Relaxed structures: Na2HgO2

Biaxial strain was applied to Na2HgO2 in the (001) plane. Positive strain is tensile. The atoms and the rest of the lattice relaxed, so that the only stress is the imposed one.

Na2HgO2 (I4/mmm), +0.8% biaxial strain in the (001) plane, relaxed in PBE (VASP):
{"group": "I4/mmm", "cell": {"a": 3.495, "c": 13.477}, "sites": [["Hg", "2a", 0, 0, 0], ["Na", "4e", 0, 0, 0.3236], ["O", "4e", 0, 0, 0.1491]]}

Na2HgO2 (I4/mmm), +1.6% biaxial strain in the (001) plane, relaxed in PBE (VASP):
{"group": "I4/mmm", "cell": {"a": 3.523, "c": 13.451}, "sites": [["Hg", "2a", 0, 0, 0], ["Na", "4e", 0, 0, 0.3236], ["O", "4e", 0, 0, 0.1494]]}

Na2HgO2 (I4/mmm), +2.4% biaxial strain in the (001) plane, relaxed in PBE (VASP):
{"group": "I4/mmm", "cell": {"a": 3.551, "c": 13.425}, "sites": [["Hg", "2a", 0, 0, 0], ["Na", "4e", 0, 0, 0.3235], ["O", "4e", 0, 0, 0.1496]]}

Na2HgO2 (I4/mmm), +2.4% biaxial strain in the (001) plane, other dimensions held, relaxed in PBE (VASP):
{"group": "I4/mmm", "cell": {"a": 3.551, "c": 13.505}, "sites": [["Hg", "2a", 0, 0, 0], ["Na", "4e", 0, 0, 0.3235], ["O", "4e", 0, 0, 0.149]]}
